Tetragonal VCrFe from first principles

The starting structure is a calculated one from the Alexandria database (agm003599007).

Structure relaxed by PBEsol in the program VASP. Relaxed separately: the machine-learned potential PET-OMat-S.

Computing times, on virtual CPUs of a shared Intel Xeon server
Method | k-points | One run
PBEsol (VASP) | 13×13×5 | not given
r2SCAN (Quantum ESPRESSO) | 13×13×5 | 14 min on 8 CPUs
MS-B86bl (VASP) | 13×13×5 | not given
PET-OMat-S | n/a | under 1 s on 1 CPU
One run is the wall time to compute the 6-atom cell from scratch, at fixed geometry with those k-points, plus any analysis of its bands, orbitals and charges, which differs between methods.

The density of states is a broadened average over interpolated bands, and can be 20% or more from the value at the Fermi level itself. Bulk VCrFe was computed with parallel spins. At its relaxed geometry under PBEsol, the lower of two antiparallel starts ends within 15 meV per magnetic atom, so the true order is left open.

Tetragonal, P4/nmm (No. 129, origin choice 1), with a = 2.852 Å, c = 8.470 Å
V 2c (1/2, 0, 0.244)
Cr 2c (0, 1/2, 0.420)
Fe 2c (0, 1/2, 0.084)

Property | PBEsol | PET-OMat-S
Formation energy (eV/atom) | −0.112 | −0.096
Spin moment per atom (μB) | 0.46 | n/a
Volume per atom (Å³) | 11.48 | 11.95
Bulk modulus (GPa) | n/a | 182
Density of states at E_F (states/eV per atom) | 0.67 | n/a

It has no band gap in PBEsol, and the states at the Fermi level are mainly Fe d, V d and Cr d.

At 0 K, PET-OMat-S finds no imaginary vibration in a supercell of 24 atoms.